Monoclinic Ti5VC2 from first principles

Ti5VC2 was built from Nb3C (Pmmn) by replacing 83.3% of the Nb by Ti in an ordered pattern, then replacing Nb by V.

GPAW relaxed the cell in PBEsol, with GPAW's PBE PAW data sets, plane waves to 550 eV, Gaussian smearing of 0.1 eV. That geometry also served for r2SCAN (VASP). A copy was also relaxed with the machine-learned potential PET-OMat-S.

Computing times, on virtual CPUs of a shared Intel Xeon server
Method | k-points | One run
PBEsol (GPAW) | 9×5×13 | 3.3 min on 8 CPUs
r2SCAN (VASP) | 9×5×13 | not given
PET-OMat-S | n/a | under 1 s on 1 CPU
One run is the wall time to compute the 8-atom cell from scratch, at fixed geometry with those k-points, plus any analysis of its bands, orbitals and charges, which differs between methods.

The formation energy's elemental references include diamond-cubic C. The density of states is a broadened average over interpolated bands, and can be 20% or more from the value at the Fermi level itself.

Monoclinic, Pm (No. 6), with a = 2.989 Å, b = 4.237 Å, c = 8.666 Å, β = 95.8°
C 1a (0.835, 0, 0.502), 1b (0.168, 1/2, 0.993)
Ti 1a (0.133, 0, 0.984), 1b (0.857, 1/2, 0.515), 1a (0.291, 0, 0.337), 1b (0.710, 1/2, 0.158), 1a (0.383, 0, 0.669)
V 1b (0.623, 1/2, 0.841)

Formation energy (eV/atom): PBEsol gives −0.433, PET-OMat-S gives −0.424
Volume per atom (Å³): PBEsol gives 13.65, PET-OMat-S gives 14.06
Bulk modulus (GPa): PET-OMat-S gives 134
Density of states at E_F (states/eV per atom): PBEsol gives 0.79, r2SCAN gives 0.72

It has no band gap in PBEsol, and the states at the Fermi level are mainly Ti d.

At 0 K, PET-OMat-S finds no imaginary vibration in a supercell of 64 atoms.